BaCaZn2Ge2 (Imm2)

This crystal was built from BaZnGe (P63/mmc) by replacing 50% of the Ba by Ca in an ordered pattern.

Method
r2SCAN: meta-GGA DFT, gave the structure
HSE06: hybrid DFT, relaxed for itself
PBEsol: plane-wave DFT, relaxed for itself

Computing times, on virtual CPUs of a shared AMD EPYC server
Method | k-points | One run
r2SCAN | 7×7×7 | 2 min on 2 CPUs
PBEsol | 7×7×7 | 3 min on 1 CPU
r2SCAN+rVV10 | 7×7×7 | 2.2 min on 8 CPUs
HSE06 | 7×7×7 | 88 s on 16 CPUs
HISS | 7×7×7 | 86 s on 16 CPUs
One run is the wall time to compute the 12-atom cell from scratch, at fixed geometry with those k-points, plus any analysis of its bands, orbitals and charges, which differs between methods.

HSE06 tends to make a metal's bands too wide and its moments too large, so a GGA is often nearer to measurement. The density of states is a broadened average over interpolated bands, and can be 20% or more from the value at the Fermi level itself.

Structure
The crystal is orthorhombic (Imm2). Its primitive cell in extended XYZ format, in Å:
12
Lattice="-4.3384 0 0 0 7.5456 0 -2.1692 -3.7728 -9.1273" pbc="T T T"
Zn -2.169 -1.321 -6.845
Zn -4.338 2.556 -6.845
Zn -4.338 5.047 -2.265
Zn -2.169 1.274 -2.299
Ge -2.169 6.318 -2.222
Ge -4.338 2.545 -2.341
Ge -4.338 -2.569 -6.845
Ge -2.169 1.341 -6.845
Ca -4.338 7.498 -0.018
Ca -2.169 3.725 -4.546
Ba -4.338 -0.001 -9.107
Ba -4.338 -0.001 -4.584

Properties
Property | r2SCAN | HSE06 | PBEsol
Formation energy (eV/atom) | −0.570 | −0.523 | −0.500
Volume per atom (Å³) | 24.90 | 25.25 | 24.12
Bulk modulus (GPa) | n/a | n/a | 50
Density of states within 0.4 eV of E_F (states/eV per atom) | 0.22 | 0.15 | 0.30
Shear modulus (GPa) | n/a | n/a | 31
Debye temperature from elasticity (K) | n/a | n/a | 280

It has no band gap in r2SCAN. It has none in HSE06 or HISS either.

Stability
At 0 K, r2SCAN finds no imaginary vibration at the zone centre. Its r2SCAN energy of mixing from BaZnGe and CaZnGe in the P63/mmc structure is +37 meV/atom.